Relaxed structures: ZrTiO4

Films of ZrTiO4 with (001) faces were cut to different thicknesses. Each has the bulk's composition, and bare surfaces. Indices refer to the conventional cell of the ordered crystal (I41/a). The in-plane lattice was held at the bulk's, and all atoms relaxed.

The (001) surface of ZrTiO4 (I41/a), 5.2 Å film, relaxed in PBEsol (GPAW):
12
Lattice="4.9431 0 0 0 4.9431 0 0 0 17.4236" pbc="T T F"
O 3.843 1.279 6.528
O 1.1 3.664 6.528
Ti 0 0 7.282
Zr 2.472 2.472 7.485
O 1.313 0.954 8.178
O 3.63 3.989 8.178
O 3.63 1.518 9.245
O 1.313 3.425 9.245
Zr 2.472 0 9.938
Ti 0 2.472 10.142
O 1.1 1.192 10.896
O 3.843 3.751 10.896

The (001) surface of ZrTiO4 (I41/a), 7.8 Å film, relaxed in PBEsol (GPAW):
18
Lattice="4.9431 0 0 0 4.9431 0 0 0 20.0271" pbc="T T F"
O 3.831 1.258 6.501
O 1.112 3.685 6.501
Ti 0 0 7.267
Zr 2.472 2.472 7.464
O 1.273 0.977 8.201
O 3.67 3.966 8.201
O 3.582 1.539 9.179
O 1.361 3.404 9.179
Zr 2.472 0 10.014
Ti 0 2.472 10.014
O 0.933 1.111 10.848
O 4.01 3.832 10.848
O 3.448 1.198 11.826
O 1.495 3.745 11.826
Zr 0 0 12.563
Ti 2.472 2.472 12.76
O 1.214 1.36 13.526
O 3.729 3.583 13.526

The (001) surface of ZrTiO4 (I41/a), 10.4 Å film, relaxed in PBEsol (GPAW):
24
Lattice="4.9431 0 0 0 4.9431 0 0 0 22.6306" pbc="T T F"
O 3.829 1.248 6.493
O 1.114 3.695 6.493
Ti 0 0 7.27
Zr 2.472 2.472 7.455
O 1.265 0.987 8.209
O 3.678 3.956 8.209
O 3.583 1.533 9.153
O 1.361 3.41 9.153
Zr 2.472 0 10.012
Ti 0 2.472 9.978
O 0.919 1.141 10.872
O 4.024 3.802 10.872
O 3.391 1.141 11.759
O 1.552 3.802 11.759
Zr 0 0 12.618
Ti 2.472 2.472 12.652
O 1.111 1.533 13.477
O 3.832 3.41 13.477
O 3.737 0.987 14.421
O 1.206 3.956 14.421
Zr 0 2.472 15.175
Ti 2.472 0 15.36
O 1.358 1.248 16.137
O 3.585 3.695 16.137
